Magnetic moments of DyV2Ni10 (Immm)

The starting structure is that of YRe2Fe10 (Immm), with Y replaced by Dy, Fe replaced by Ni, and Re replaced by V.

Method
VASP relaxed the atoms and the lattice in PBE, with PBE PAW potentials (V_pv, Ni_pv, Dy_3), a 520 eV cutoff, Gaussian smearing of 0.1 eV and 6×6×6 k-points along the computed cell's own vectors. The spins are collinear and spin–orbit coupling is left out, so no moment has an orbital part. An atom's moment is the part within a sphere round it, so the atoms' moments needn't add up to the cell's.

Computing times, on virtual CPUs of a shared server
Method | k-points | Work | Runs | Total CPU time
PBE (VASP) | 6×6×6 | 1 cell of 13 atoms, relaxed | 5 | 15 h
A total includes any relaxation, mostly from another method's geometry, and further runs for band edges, spin states, other properties or references, whose cells and meshes can differ.

The 4f electrons of Dy are frozen in the core, as in Dy³⁺, so no computed moment includes theirs. By Hund's rules the free ion has 10 μB, from spin and orbit together, and a crystal's field can lower that. The PBE formation energy is against the pure elements, each relaxed by the same method, and has no fitted corrections. In a test on known compounds, such values lay typically 0.05 eV per atom from measured enthalpies, and over 0.18 in one case of ten. It doesn't show whether the crystal is stable against other compounds.

Results
Property | Method and value
Net spin moment of the 13-atom cell, without the 4f electrons of Dy | PBE gives 0.01 μB
Formation energy | PBE gives −0.213 eV/atom
Volume | PBE gives 12.29 Å³ per atom

In PBE the state given has no atom with a moment of 0.1 μB or more, and no gap or one of under 0.1 eV. Its spins started with sizes of 2.5 μB on V and 1.5 μB on Ni. The crystal was first relaxed from a start with parallel spins, and two other patterns of signs were then tried at that geometry. Both ended with much the same moments as the first. An order that wasn't tried may lie lower. The relaxation kept the symmetry of the atoms and their starting spins. Any distortions of under 0.02 Å were then averaged out.

Structure
The crystal is orthorhombic (Immm). Its 13-atom cell in extended XYZ format, in Å:
13
Lattice="-2.3229 4.1291 4.1633 2.3229 -4.1291 4.1633 2.3229 4.1291 -4.1633" pbc="T T T"
V 0 0 3.067
V 0 0 5.259
Ni 0 2.353 4.163
Ni 2.323 1.776 0
Ni 0 4.129 2.261
Ni 2.323 0 1.902
Ni 1.161 -2.065 2.082
Ni 1.161 2.065 -2.082
Ni -1.161 2.065 2.082
Ni 1.161 2.065 2.082
Ni 0 2.92 0
Ni 0 5.338 0
Dy 0 0 0

Spin moments in μB, without the 4f electrons of Dy, in the same order of atoms:
PBE: 0.00 0.00 0.00 0.00 0.00 0.00 0.00 0.00 0.00 0.00 0.00 0.00 0.00